Computed properties of SnGe2Se2Te (Cmc21)

The starting structure is a calculated one from the Alexandria database (agm004751147).

We optimised the atoms and lattice with plane-wave HSE06 in our DFT code, keeping the symmetry. For comparison we relaxed it with r2SCAN (our DFT code) and the machine-learned potential PET-OMat-S.

Computing times, on virtual CPUs of a shared AMD EPYC server
Method | k-points | One run
HSE06 (our DFT code) | 4×4×4 | 1.7 min on 6 CPUs
r2SCAN (our DFT code) | 4×4×4 | 1.9 min on 1 CPU
SCAN (VASP) | 4×4×4 | not given
N12-SX (VASP) | 2×2×2 | not given
PET-OMat-S | n/a | under 1 s on 1 CPU
One run is the wall time to compute the 12-atom cell from scratch, at fixed geometry with those k-points, plus any analysis of its bands, orbitals and charges, which differs between methods.

Spin-orbit coupling is left out of the properties listed below, though the crystal holds Te.

Band gap (eV): HSE06 gives 1.00, r2SCAN gives 0.80
Formation energy (eV/atom): HSE06 gives −0.177, r2SCAN gives −0.170, PET-OMat-S gives −0.223
Volume per atom (Å³): HSE06 gives 28.59, r2SCAN gives 28.52, PET-OMat-S gives 28.57
Harmonic-mean electron mass (m_e): r2SCAN gives 0.305
Harmonic-mean hole mass (m_e): r2SCAN gives 0.13
Highest TO phonon at Γ (cm⁻¹): PET-OMat-S gives 182

In HSE06 the gap is nearly direct. PBEsol in our DFT code disagrees on the band gap, giving 0.30 eV.

The polar vibrations of monochalcogenides of Ge, Sn or Pb are sensitive to the pseudopotential, the basis and, with a narrow gap or none, the k-mesh. Under one functional, two programs can differ on them by tens of cm⁻¹, and even on whether the cell is stable, so a difference between methods needn't come from the functional. At 0 K, PBEsol in our DFT code finds no imaginary vibration at the zone centre, though PET-OMat-S finds almost no stiffness against one strain.

data_SnGe2Se2Te
_symmetry_space_group_name_H-M 'Cmc21'
_symmetry_Int_Tables_number 36
_cell_length_a 17.795
_cell_length_b 6.26
_cell_length_c 6.16
_cell_angle_alpha 90
_cell_angle_beta 90
_cell_angle_gamma 90
loop_
_atom_site_label
_atom_site_fract_x
_atom_site_fract_y
_atom_site_fract_z
Ge1 0.3353 0.2998 0.0483
Se1 0.3342 0.3051 0.4655
Sn1 0 0.2418 0.0015
Te1 0 0.2564 0.4914